Relaxed structures from a DFT study of interstitial Mg in Si3N4 (P31c)

They can include metastable forms and reference structures, such as a clean host or a free molecule. Learned potentials proposed many of the starting structures, and made any amorphous part.

A periodic cell (MgN48Si36, charge +2), relaxed in r2SCAN:
85
Lattice="3.8763 -6.7139 5.6197 -7.7525 0 5.6197 -3.8763 -6.7139 -5.6197" pbc="T T T"
N -3.87 -6.717 -3.975
N -2.582 -8.867 -2.573
N -6.324 -6.707 -2.59
N -2.609 -4.62 -2.6
N -1.689 -11.117 -1.286
N -5.017 -9.346 -1.281
N -8.785 -6.388 -1.282
N -1.032 -6.411 -1.285
N -5.555 -4.404 -1.284
N -1.166 -2.61 -1.284
Si -3.552 -8.418 -1.168
N -3.872 -6.725 -1.169
Si -5.499 -6.136 -1.176
Si -2.569 -5.591 -1.162
Si -1.372 -10.001 0.002
Si -6.189 -9.615 -0.031
Si -7.966 -7.269 -0.031
Si -0.224 -7.246 0.001
Si -5.228 -3.277 -0.002
Si -2.306 -2.891 -0.002
N -2.634 -8.837 0.221
N -6.333 -6.733 0.211
N -2.666 -4.581 0.22
N -1.131 -10.778 1.532
N -1.017 -7.066 1.532
N -5.045 -4.11 1.528
N -1.676 -2.316 1.528
Si 0.319 -11.727 1.645
N -5.704 -9.027 1.584
Si -10.336 -7.854 1.63
Si -2.565 -7.847 1.646
Si -5.511 -7.268 1.63
N -8.716 -7.141 1.585
N -3.882 -6.724 1.644
Si -3.569 -5.014 1.637
Si -1.632 -0.585 1.638
N -3.852 -11.212 2.466
N -0.034 -4.492 2.466
N -7.751 -4.444 2.466
Si -4.082 -12.9 2.801
Si -2.288 -10.541 2.811
Si -5.157 -10.175 2.808
Si -0.233 -6.183 2.811
Si -7.996 -6.095 2.809
Si 1.518 -3.878 2.809
Si -6.174 -3.8 2.802
Si -9.116 -3.426 2.811
Si -1.379 -3.448 2.801
Mg -7.757 -8.956 2.932
N -6.54 -11.231 3.048
N -2.699 -8.865 3.02
N -6.389 -6.762 3.047
N 1.423 -6.665 3.02
N -2.648 -4.604 3.029
N -6.541 -2.124 3.03
N -5.039 -9.334 4.335
N -1.038 -6.421 4.336
N -5.586 -4.415 4.339
Si -2.566 -5.604 4.443
Si -7.448 -1.695 4.444
Si -6.444 -12.297 4.452
Si -3.56 -8.413 4.458
N -3.889 -6.718 4.451
Si -5.516 -6.147 4.452
Si 2.244 -6.144 4.458
N -7.755 -8.955 5.148
N -0.002 -8.955 5.314
N -3.878 -2.24 5.266
Si -6.165 -9.617 5.621
Si -0.226 -7.268 5.618
Si -5.232 -3.266 5.589
N -6.54 -11.292 5.84
N -2.636 -8.834 5.839
N -6.338 -6.733 5.841
N 1.418 -6.733 5.839
N -2.664 -4.583 5.831
N -6.513 -2.119 5.83
N -1.038 -7.01 7.148
N -5.611 -9.02 7.152
Si -3.54 -5.027 7.25
N -4.967 -3.979 7.205
Si -2.56 -7.836 7.257
Si -5.515 -7.289 7.266
N -3.883 -6.709 7.264
N -3.875 -6.706 10.07

A periodic cell (MgN48Si36, charge +1, atomic moments summing to 0.4 μB), relaxed in r2SCAN:
85
Lattice="3.8763 -6.7139 5.6197 -7.7525 0 5.6197 -3.8763 -6.7139 -5.6197" pbc="T T T"
N -3.888 -6.716 -3.98
N -2.647 -8.853 -2.6
N -6.331 -6.706 -2.595
N -2.621 -4.613 -2.6
N -1.685 -11.107 -1.286
N -5.038 -9.338 -1.291
N -8.779 -6.408 -1.288
N -1.023 -6.418 -1.286
N -5.561 -4.405 -1.282
N -1.163 -2.616 -1.283
Si -3.571 -8.42 -1.175
N -3.877 -6.721 -1.171
Si -5.507 -6.138 -1.178
Si -2.566 -5.597 -1.17
Si -1.381 -10.005 0.024
Si -6.176 -9.61 -0.013
Si -7.976 -7.259 -0.011
Si -0.223 -7.233 0.025
Si -5.228 -3.275 -0.008
Si -2.308 -2.892 -0.009
N -2.634 -8.828 0.212
N -6.333 -6.731 0.21
N -2.664 -4.582 0.21
N -1.151 -10.8 1.542
N -5.517 -9.029 1.509
N -8.809 -6.979 1.511
N -1.028 -7.034 1.541
N -5.035 -4.092 1.525
N -1.695 -2.317 1.523
Si 0.316 -11.734 1.641
Si -10.334 -7.831 1.616
Si -2.568 -7.84 1.641
Si -5.491 -7.283 1.615
N -3.873 -6.708 1.64
Si -3.564 -5.007 1.634
Si -1.64 -0.585 1.635
N -3.863 -11.209 2.486
N -7.748 -4.455 2.485
N -0.025 -4.483 2.485
Si -4.093 -12.896 2.799
Si -2.301 -10.541 2.817
Si -5.19 -10.171 2.791
Si -0.228 -6.169 2.817
Si -7.984 -6.122 2.791
Si 1.539 -3.855 2.791
Si -6.172 -3.81 2.8
Si -9.107 -3.437 2.815
Si -1.372 -3.442 2.799
N -6.521 -11.297 3.018
N -2.685 -8.856 3.022
N -6.345 -6.717 3.019
N 1.423 -6.679 3.02
N -2.645 -4.599 3.024
N -6.537 -2.13 3.026
Mg -7.754 -8.951 3.154
N -5.05 -9.336 4.332
N -1.034 -6.412 4.339
N -5.57 -4.402 4.33
Si -6.434 -12.314 4.443
N -3.883 -6.716 4.45
Si -5.508 -6.132 4.445
Si 2.247 -6.139 4.45
Si -2.564 -5.595 4.442
Si -7.442 -1.703 4.442
Si -3.565 -8.414 4.451
N -7.755 -8.953 5.291
N -0.002 -8.954 5.296
N -3.879 -2.241 5.327
Si -6.155 -9.625 5.643
Si -0.222 -7.268 5.611
Si -5.236 -3.28 5.607
N -6.549 -11.298 5.83
N -2.637 -8.837 5.832
N -6.331 -6.738 5.832
N 1.419 -6.73 5.831
N -2.665 -4.583 5.829
N -6.515 -2.122 5.83
N -1.028 -7.026 7.143
N -5.062 -4.144 7.128
N -5.58 -9.027 7.159
Si -3.563 -5.038 7.235
Si -2.555 -7.843 7.255
Si -5.507 -7.29 7.261
N -3.875 -6.726 7.26
N -3.876 -6.714 10.068

A periodic cell (MgN48Si36, charge +2), relaxed in r2SCAN:
85
Lattice="3.8763 -6.7139 5.6197 -7.7525 0 5.6197 -3.8763 -6.7139 -5.6197" pbc="T T T"
N -3.886 -6.728 -3.949
N -2.702 -8.867 -2.571
N -2.657 -4.609 -2.563
N -6.375 -6.75 -2.548
N -1.687 -11.122 -1.254
N -5.041 -9.342 -1.256
N -8.785 -6.413 -1.252
N -1.04 -6.421 -1.255
N -1.15 -2.639 -1.256
Si -2.57 -5.608 -1.151
N -5.59 -4.416 -1.249
Si -3.564 -8.417 -1.135
N -3.893 -6.722 -1.14
Si -5.517 -6.147 -1.138
Si -1.356 -9.995 0.027
Si -6.162 -9.627 0.034
Si -7.982 -7.258 0.027
Si -0.228 -7.271 0.026
Si -5.239 -3.264 -0.006
Si -2.318 -2.904 -0.004
N -2.641 -8.837 0.245
N -6.344 -6.742 0.247
N -2.67 -4.588 0.237
N -1.172 -10.821 1.56
N -5.612 -9.026 1.562
N -8.773 -7.075 1.56
N -1.04 -7.017 1.557
Si -3.546 -5.039 1.649
N -4.973 -3.986 1.612
N -1.819 -2.319 1.607
Si 0.3 -11.732 1.664
Si -10.324 -7.854 1.67
Si -2.562 -7.844 1.664
Si -5.519 -7.295 1.672
N -3.886 -6.717 1.671
Si -1.639 -0.56 1.658
N -3.883 -11.173 2.5
N -7.796 -4.498 2.492
N 0.017 -4.501 2.498
Si -4.115 -12.828 2.841
Si -2.307 -10.525 2.831
Si -5.245 -10.151 2.84
Si -7.993 -6.19 2.837
Si -0.211 -6.19 2.829
Si -6.252 -3.883 2.831
Si 1.584 -3.831 2.84
Si -9.142 -3.453 2.826
Si -1.285 -3.463 2.835
N -6.333 -6.666 3.044
Mg -3.904 -2.363 2.986
N -6.499 -11.336 3.05
N -2.673 -8.846 3.054
N 1.424 -6.71 3.055
N -2.682 -4.511 3.074
N -6.47 -2.156 3.07
N -5.049 -9.332 4.363
N -1.036 -6.39 4.366
N -5.566 -4.402 4.353
Si -6.448 -12.311 4.484
Si -3.579 -8.416 4.468
N -3.88 -6.711 4.474
Si -5.512 -6.147 4.481
Si 2.249 -6.141 4.471
Si -2.573 -5.588 4.48
Si -7.438 -1.711 4.48
N -3.882 -2.258 5.178
N -7.76 -8.958 5.341
N -0.007 -8.955 5.295
Si -6.189 -9.612 5.645
Si -0.218 -7.268 5.62
Si -5.261 -3.295 5.655
N -6.55 -11.303 5.866
N -2.645 -8.835 5.856
N -6.337 -6.734 5.863
N 1.417 -6.737 5.857
N -2.672 -4.586 5.868
N -6.522 -2.134 5.868
N -5.565 -9.034 7.176
N -0.979 -7.129 7.225
N -5.017 -4.074 7.18
Si -2.587 -7.854 7.273
Si -5.515 -7.304 7.283
N -3.878 -6.722 7.29
Si -3.563 -5.019 7.295
N -3.876 -6.73 10.095

A periodic cell (MgN48Si36, charge +1, atomic moments summing to 0.4 μB), relaxed in r2SCAN:
85
Lattice="3.8763 -6.7139 5.6197 -7.7525 0 5.6197 -3.8763 -6.7139 -5.6197" pbc="T T T"
N -3.858 -6.721 -3.963
N -2.653 -8.862 -2.575
N -6.316 -6.712 -2.581
N -2.619 -4.609 -2.58
N -1.684 -11.129 -1.268
N -5.024 -9.352 -1.26
N -8.822 -6.501 -1.317
N -1.003 -6.392 -1.257
N -5.503 -4.416 -1.277
Si -3.555 -8.436 -1.153
N -3.85 -6.733 -1.155
Si -5.474 -6.165 -1.168
Si -2.55 -5.6 -1.152
N -1.139 -2.632 -1.249
Si -1.368 -10.003 0.006
Si -6.167 -9.613 0.019
Si -7.956 -7.254 0.006
Si -0.217 -7.263 0.019
Si -5.151 -3.285 0.003
Si -2.283 -2.898 0.029
N -2.636 -8.847 0.239
N -6.281 -6.78 0.222
N -2.67 -4.583 0.229
Mg -7.775 -4.312 0.358
N -1.139 -10.816 1.536
N -1.016 -7.033 1.546
N -5.547 -9.053 1.56
N -8.764 -7.026 1.552
N -5.024 -4.105 1.551
N -1.671 -2.323 1.551
Si 0.328 -11.738 1.65
Si -2.544 -7.851 1.654
Si -10.298 -7.848 1.663
Si -5.477 -7.324 1.657
N -3.856 -6.729 1.669
Si -3.543 -5.032 1.661
Si -1.611 -0.59 1.654
N -3.857 -11.216 2.535
N -7.736 -4.472 2.499
N 0.012 -4.49 2.505
Si -4.088 -12.915 2.812
Si -2.279 -10.557 2.816
Si -5.216 -10.185 2.82
Si -7.953 -6.198 2.838
Si -0.207 -6.175 2.819
Si 1.581 -3.835 2.82
Si -1.336 -3.452 2.826
Si -6.133 -3.819 2.861
Si -9.12 -3.435 2.862
N -6.502 -11.329 3.04
N -2.644 -8.868 3.042
N -6.306 -6.7 3.039
N 1.433 -6.718 3.036
N -2.619 -4.607 3.042
N -6.533 -2.149 3.046
Si -6.44 -12.338 4.442
N -5.014 -9.361 4.375
Si -3.538 -8.409 4.445
N -1.014 -6.418 4.351
N -5.553 -4.413 4.376
N -3.855 -6.724 4.475
Si -5.487 -6.149 4.471
Si 2.249 -6.146 4.462
Si -2.539 -5.594 4.467
Si -7.419 -1.708 4.477
N -7.78 -8.951 5.3
N 0.032 -8.944 5.31
N -3.86 -2.237 5.335
Si -6.233 -9.578 5.617
Si -0.194 -7.258 5.622
Si -5.205 -3.276 5.65
N -6.498 -11.299 5.843
N -6.312 -6.772 5.845
N -2.648 -8.911 5.861
N 1.44 -6.737 5.855
N -2.653 -4.59 5.853
N -6.49 -2.122 5.857
N -1.017 -7.044 7.144
N -5.542 -9.058 7.152
N -5.023 -4.111 7.17
Si -2.543 -7.855 7.279
Si -5.487 -7.306 7.276
N -3.858 -6.736 7.274
Si -3.552 -5.027 7.27
N -3.879 -6.728 10.091

A periodic cell (MgN48Si36), relaxed in r2SCAN:
85
Lattice="3.8763 -6.7139 5.6197 -7.7525 0 5.6197 -3.8763 -6.7139 -5.6197" pbc="T T T"
N -3.833 -6.743 -3.975
N -2.672 -8.901 -2.606
N -6.297 -6.725 -2.599
N -2.623 -4.622 -2.603
N -1.009 -6.452 -1.337
N -8.749 -6.392 -1.281
N -5.582 -4.43 -1.304
N -1.16 -2.641 -1.298
N -1.841 -11.155 -1.234
N -4.965 -9.45 -1.228
N -3.854 -6.743 -1.18
Si -5.482 -6.162 -1.176
Si -2.53 -5.623 -1.183
Si -3.51 -8.435 -1.143
Si -0.134 -7.339 -0.133
Si -1.313 -9.968 -0.019
Si -6.253 -9.653 -0.037
Si -7.963 -7.286 -0.014
Si -5.237 -3.291 -0.027
Si -2.289 -2.916 -0.016
Mg -3.919 -11.127 0.093
N -6.315 -6.779 0.187
N -2.654 -4.599 0.197
N -2.645 -8.9 0.271
N -0.851 -7.17 1.382
N -1.123 -10.828 1.503
N -5.566 -9.072 1.492
N -8.76 -7.059 1.511
N -5.063 -4.109 1.49
N -1.665 -2.323 1.513
Si 0.344 -11.76 1.624
Si -10.287 -7.879 1.636
Si -5.468 -7.324 1.604
N -3.87 -6.695 1.605
Si -3.578 -4.992 1.624
Si -1.572 -0.61 1.646
Si -2.414 -7.636 1.886
N -3.859 -11.238 2.316
N -0.067 -4.529 2.448
N -7.752 -4.497 2.465
Si -4.069 -12.94 2.816
Si -2.269 -10.547 2.776
Si -5.241 -10.19 2.775
Si -7.947 -6.186 2.767
Si -0.39 -6.248 2.798
Si 1.51 -3.897 2.765
Si -6.182 -3.846 2.787
Si -9.103 -3.462 2.787
Si -1.376 -3.46 2.784
N -6.501 -11.361 2.986
N -2.653 -8.905 3.045
N -6.303 -6.718 2.983
N 1.381 -6.718 2.999
N -2.754 -4.443 3.035
N -6.553 -2.164 3.021
Si -2.438 -5.783 4.154
N -4.993 -9.436 4.318
N -5.569 -4.432 4.313
Si -6.434 -12.335 4.422
Si -3.557 -8.468 4.447
N -3.853 -6.776 4.432
Si -5.453 -6.163 4.404
Si 2.225 -6.199 4.41
Si -7.442 -1.728 4.439
N -0.751 -6.112 4.642
N -7.704 -9.029 5.147
N 0.005 -8.974 5.285
N -3.908 -2.257 5.266
Si -6.155 -9.661 5.586
Si -5.246 -3.315 5.596
Si -0.162 -7.31 5.696
N -6.525 -11.34 5.817
N -2.624 -8.847 5.834
N -6.269 -6.806 5.754
N -2.627 -4.636 5.775
N -6.515 -2.145 5.824
N 1.479 -6.767 5.867
N -5.582 -9.061 7.123
N -5.043 -4.141 7.131
Si -5.533 -7.314 7.238
N -0.997 -7.115 7.211
Si -3.545 -5.06 7.185
Si -2.567 -7.867 7.26
N -3.882 -6.754 7.251
N -3.878 -6.736 10.052

A periodic cell (MgN96Si72, charge +2), relaxed in r2SCAN:
169
Lattice="0 13.4278 0 11.6288 6.7139 0 -3.8763 6.7139 -11.2395" pbc="T T T"
Si -2.282 10.527 -11.236
Si 6.382 16.856 -11.236
Si 7.531 19.616 -11.236
N -2.672 8.858 -11.019
N 1.249 11.313 -11.024
N -2.457 13.399 -11.02
N 5.298 13.405 -11.025
N 1.206 15.567 -11.027
N -2.627 18.029 -11.027
N 5.131 18.029 -11.019
N 1.423 20.117 -11.027
N 5.085 22.28 -11.024
N 2.715 9.334 -9.71
N -1.722 11.116 -9.708
N 2.851 13.125 -9.711
N -1.16 16.046 -9.712
N 6.612 16.077 -9.707
N 2.191 17.828 -9.713
N -1.028 19.839 -9.713
N 6.742 19.806 -9.708
N 6.066 24.539 -9.711
Si 1.322 12.308 -9.598
Si 6.122 12.844 -9.598
Si -1.626 12.853 -9.591
N 0.002 13.427 -9.599
N 7.751 13.428 -9.599
Si 0.314 15.13 -9.601
Si 8.068 15.125 -9.591
Si -2.558 19.021 -9.601
Si 5.189 19.021 -9.591
Si 2.247 19.562 -9.601
N 3.878 20.144 -9.599
Si 4.187 21.847 -9.598
N -0.004 8.955 -8.746
N 3.881 15.669 -8.746
N 7.754 22.376 -8.746
Si -0.221 7.268 -8.436
Si 1.57 9.607 -8.434
Si -1.353 9.987 -8.425
Si 3.659 13.98 -8.435
Si -2.305 16.317 -8.435
Si 5.45 16.321 -8.425
Si 2.529 16.701 -8.436
Si 7.534 20.691 -8.425
Si 6.402 23.412 -8.434
N -2.629 8.826 -8.211
N 1.206 11.293 -8.217
N -2.451 13.453 -8.211
N 5.301 13.453 -8.217
N 1.246 15.546 -8.215
N -2.664 18.006 -8.215
N 5.083 18.007 -8.211
N 1.421 20.163 -8.215
N 5.124 22.254 -8.217
N -1.028 7.022 -6.891
N 2.187 9.032 -6.901
N -1.162 10.813 -6.899
N 6.591 10.807 -6.902
N 2.853 13.733 -6.902
N -1.689 15.741 -6.891
N 6.069 15.743 -6.899
N 2.72 17.523 -6.891
N 6.724 20.444 -6.899
Si 2.252 7.302 -6.802
Si 0.314 11.726 -6.793
Si 8.057 11.728 -6.802
N 0.002 13.429 -6.784
N 7.753 13.428 -6.783
Si -1.627 14.004 -6.789
Si 6.123 14.009 -6.793
Si 1.322 14.542 -6.802
Si 9.065 14.55 -6.789
Si 4.193 18.445 -6.789
N 3.876 20.143 -6.784
Si 5.195 21.264 -6.793
N 0.001 17.905 -5.955
N 3.877 11.191 -5.927
N 7.753 17.904 -5.932
Si -0.207 6.163 -5.645
Si 2.525 10.157 -5.625
Si 5.448 10.536 -5.625
Si 3.658 12.879 -5.625
Si -1.355 16.882 -5.645
Si 6.402 16.87 -5.625
Si 1.565 17.241 -5.645
Si 9.325 17.251 -5.625
Si 7.534 19.592 -5.625
N 1.424 6.701 -5.408
N 5.087 8.847 -5.406
N 1.243 11.314 -5.406
N 8.992 11.311 -5.408
N 5.301 13.41 -5.406
N 1.215 15.56 -5.408
N 8.974 15.559 -5.398
N 5.112 18.02 -5.398
N 9.175 20.134 -5.399
N 2.714 9.326 -4.092
N 6.073 11.115 -4.093
N 2.844 13.13 -4.093
N 6.603 16.048 -4.091
N 9.936 17.836 -4.091
N 6.721 19.829 -4.091
N -1.085 2.737 -4.027
N 2.051 4.406 -4.028
Si 2.246 6.166 -3.99
N -0.963 6.288 -4.028
N 3.871 6.709 -3.972
Si 4.19 8.417 -3.987
Si 1.319 12.306 -3.987
Si 9.044 12.29 -3.99
Si 6.122 12.848 -3.987
N -0.001 13.437 -3.972
N 7.761 13.426 -3.972
Si 0.341 15.115 -3.99
Si 8.072 15.133 -3.981
Si 5.195 19.014 -3.981
Si 9.994 19.566 -3.981
N 7.726 8.943 -3.149
N 0.006 8.981 -3.149
N 3.899 15.648 -3.149
Si -0.234 7.334 -2.807
Si 7.517 7.252 -2.812
Si 1.584 9.629 -2.818
Si 9.273 9.559 -2.807
Si 6.376 9.986 -2.819
Si 3.671 13.958 -2.819
Si 5.469 16.313 -2.812
Si 2.593 16.679 -2.807
Si 10.274 16.722 -2.812
Mg 0 4.475 -2.68
N 1.373 6.673 -2.571
N 5.108 8.827 -2.593
N 1.215 11.306 -2.593
N 9.043 11.281 -2.57
N 5.308 13.439 -2.594
N 9.018 15.532 -2.602
N 1.216 15.619 -2.57
N 5.067 17.995 -2.602
N 9.175 20.187 -2.603
N 2.723 4.094 -1.284
N 6.719 7.017 -1.282
N 2.176 9.021 -1.29
N 9.937 9.025 -1.284
N 6.607 10.802 -1.29
N 2.849 13.749 -1.29
N 10.6 13.739 -1.284
N 6.071 15.738 -1.281
N 10.471 17.531 -1.282
Si 4.203 5.019 -1.166
N 3.868 6.714 -1.172
Si 2.243 7.292 -1.159
Si 9.998 7.28 -1.166
Si 5.189 7.837 -1.167
Si 0.317 11.731 -1.167
Si 8.071 11.725 -1.159
N 0.005 13.437 -1.172
N 7.759 13.421 -1.172
Si 6.125 14.003 -1.168
Si 1.318 14.556 -1.159
Si 9.059 14.558 -1.166
N 0.001 4.476 -0.473
N 3.877 11.19 -0.323
N 7.753 17.904 -0.321
Si 7.529 6.162 -0.002
Si 2.526 10.153 -0.005
Si 5.451 10.54 -0.006
Si 3.654 12.879 -0.006
Si 6.406 16.867 -0.002
Si 9.325 17.256 -0.002

A periodic cell (MgN96Si72), relaxed in r2SCAN:
169
Lattice="0 13.4278 0 11.6288 6.7139 0 -3.8763 6.7139 -11.2395" pbc="T T T"
Si 3.663 12.886 -11.234
Si 6.357 16.931 -11.204
Si 1.576 17.252 -11.223
N -2.411 13.377 -11.067
N 5.075 22.298 -11.055
N -2.648 8.836 -11.013
N 1.244 11.339 -11.043
N 5.304 13.407 -11.013
N 1.209 15.565 -11.002
N -2.632 18.028 -11.02
N 1.402 20.122 -11.037
N 5.154 18.127 -10.939
N 2.676 9.386 -9.74
N -1.691 11.105 -9.717
N 2.855 13.105 -9.705
N -1.166 16.047 -9.695
N 6.591 16.047 -9.709
N 2.171 17.833 -9.693
N -1.032 19.833 -9.713
N 6.901 19.779 -9.74
N 3.81 20.214 -9.672
Si 4.131 21.899 -9.656
N 6.061 24.543 -9.701
Si 1.321 12.303 -9.606
Si -1.605 12.836 -9.634
Si 6.125 12.845 -9.592
N 0.016 13.426 -9.606
N 7.75 13.429 -9.587
Si 0.31 15.126 -9.591
Si 8.06 15.135 -9.602
Si -2.561 19.025 -9.598
Si 2.237 19.574 -9.612
Si 5.288 19.276 -9.288
N 3.86 15.634 -8.762
N 7.74 22.39 -8.754
N -0.013 8.95 -8.74
Si 5.426 16.307 -8.451
Si 7.618 20.685 -8.472
Si -0.224 7.26 -8.436
Si 1.559 9.608 -8.439
Si -1.36 9.985 -8.436
Si 3.653 13.96 -8.429
Si -2.322 16.328 -8.437
Si 2.524 16.689 -8.438
Si 6.355 23.393 -8.429
N -2.641 8.828 -8.209
N 1.198 11.295 -8.217
N 5.294 13.424 -8.202
N -2.38 13.468 -8.234
N 1.227 15.542 -8.203
N 5.033 17.944 -8.176
N -2.664 18.013 -8.202
N 1.409 20.161 -8.215
N 5.033 22.321 -8.244
Si 5.246 20.769 -7.453
N -1.04 7.007 -6.904
N 2.178 9.026 -6.911
N -1.162 10.813 -6.902
N 2.846 13.741 -6.893
N 6.054 15.725 -6.909
N 2.692 17.454 -6.877
Si 2.248 7.291 -6.793
N 6.638 10.712 -6.833
Si 0.315 11.724 -6.791
Si 8.069 11.728 -6.782
N 0.011 13.43 -6.772
N 7.744 13.416 -6.78
Si -1.608 13.994 -6.79
Si 6.114 14.002 -6.787
Si 9.064 14.543 -6.794
Si 1.322 14.556 -6.783
N -1.787 15.74 -6.845
Si 4.145 18.368 -6.758
N 6.924 20.61 -6.8
N 3.829 20.069 -6.742
N 3.844 11.209 -5.954
N 7.762 17.864 -5.955
N -0.009 17.909 -5.933
Si -0.22 6.176 -5.621
Si 2.513 10.144 -5.631
Si 5.372 10.547 -5.587
Si 3.647 12.891 -5.617
Si 6.392 16.843 -5.632
Si -1.334 16.881 -5.598
Si 1.556 17.243 -5.608
Si 9.342 17.226 -5.623
Si 7.568 19.518 -5.614
Mg 7.339 8.811 -5.451
N 1.413 6.702 -5.405
N 1.234 11.308 -5.401
N 8.966 11.271 -5.369
N 5.293 13.409 -5.402
N 8.973 15.55 -5.404
N 1.176 15.562 -5.394
N 5.134 18.016 -5.392
N 9.183 20.132 -5.382
N 5.242 8.895 -5.298
N -1.165 2.62 -4.071
N -1.033 6.402 -4.091
N 2.736 9.332 -4.103
N 6.063 11.158 -4.071
N 2.844 13.13 -4.088
N 6.599 16.041 -4.096
N 2.186 17.837 -4.092
N 9.934 17.825 -4.089
N 6.753 19.828 -4.091
Si 2.262 6.153 -3.993
N 3.893 6.729 -3.974
Si 4.248 8.438 -4.009
Si 1.322 12.3 -3.978
Si 6.124 12.879 -3.971
N 0.003 13.422 -3.961
N 7.757 13.437 -3.983
Si 0.31 15.122 -3.961
Si 8.076 15.131 -3.977
Si 5.191 19.029 -3.987
Si 10.012 19.553 -3.957
Si 9.061 12.309 -3.95
N 7.739 8.96 -3.261
N 0.012 8.958 -3.136
N 3.872 15.674 -3.137
Si -0.214 7.27 -2.821
Si 7.538 7.25 -2.795
Si 1.591 9.602 -2.823
Si 9.327 9.629 -2.788
Si 6.368 10.027 -2.788
Si 3.652 13.988 -2.812
Si 5.448 16.322 -2.823
Si 2.524 16.709 -2.815
Si 10.289 16.698 -2.809
N 1.433 6.748 -2.612
N 5.117 8.851 -2.558
N 1.215 11.292 -2.593
N 8.948 11.299 -2.566
N 5.295 13.471 -2.594
N 1.244 15.547 -2.587
N 9.012 15.541 -2.602
N 5.095 18.014 -2.602
N 9.182 20.181 -2.586
N 2.728 4.094 -1.286
N 6.747 7.062 -1.267
N 2.193 9.032 -1.282
N 9.876 9.046 -1.25
N 2.84 13.728 -1.288
N 10.615 13.734 -1.291
N 6.059 15.755 -1.29
N 10.474 17.534 -1.285
Si 4.191 5.025 -1.185
N 3.895 6.725 -1.182
Si 2.267 7.298 -1.193
Si 5.195 7.856 -1.156
N 6.625 10.79 -1.246
Si 0.318 11.733 -1.17
N -0.004 13.438 -1.161
N 7.747 13.441 -1.187
Si 6.122 14.018 -1.167
Si 9.075 14.543 -1.175
Si 1.319 14.551 -1.164
Si 9.997 7.315 -1.148
Si 8.098 11.745 -1.08
N 0.014 4.437 -0.375
N 3.876 11.184 -0.314
N 7.754 17.921 -0.336
Si 11.447 12.833 -0.054
Si 1.576 3.808 -0.015
Si 2.526 10.152 0
Si 3.648 12.873 -0.01
Si 6.389 16.897 -0.031
Si 9.326 17.264 -0.011
